Relaxed structures: BaMoP2O8

In BaMoP2O8, a fraction x of the P atoms was replaced by As. Every composition used one cell of 12 atoms with 2 of these sites, and the atoms and the lattice relaxed.

BaMoP2O8 (C2/m), spin-polarized, relaxed in PW91 (SIESTA):
{"group": "C2/m", "cell": {"a": 8.368, "b": 5.317, "c": 7.847, "beta": 94.34}, "sites": [["Ba", "2a", 0, 0, 0], ["Mo", "2c", 0, 0, 0.5], ["O", "4i", 0.1887, 0.5, 0.1083], ["O", "4i", 0.2348, 0, 0.5588], ["O", "8j", 0.0233, 0.2599, 0.3122], ["P", "4i", 0.1323, 0.5, 0.2908]]}

BaMoAsPO8 (Cm), spin-polarized, relaxed in PW91 (SIESTA):
{"group": "Cm", "cell": {"a": 8.366, "b": 5.474, "c": 7.891, "beta": 94.35}, "sites": [["As", "2a", 0.3685, 0, 0.7075], ["Ba", "2a", 0.4939, 0.5, 0.0076], ["Mo", "2a", 0.4994, 0.5, 0.4954], ["O", "2a", 0.1853, 0.5, 0.1118], ["O", "2a", 0.2347, 0, 0.5258], ["O", "2a", 0.262, 0.5, 0.4421], ["O", "2a", 0.3085, 0, 0.91], ["O", "4b", 0.0182, 0.2659, 0.3134], ["O", "4b", 0.492, 0.2586, 0.6903], ["P", "2a", 0.1274, 0.5, 0.2926]]}

BaMoAs2O8 (C2/m), spin-polarized, relaxed in PW91 (SIESTA):
{"group": "C2/m", "cell": {"a": 8.432, "b": 5.624, "c": 7.926, "beta": 94.35}, "sites": [["As", "4i", 0.1278, 0.5, 0.2948], ["Ba", "2a", 0, 0, 0], ["Mo", "2c", 0, 0, 0.5], ["O", "4i", 0.189, 0.5, 0.0939], ["O", "4i", 0.2344, 0, 0.5256], ["O", "8j", 0.0052, 0.2454, 0.3107]]}
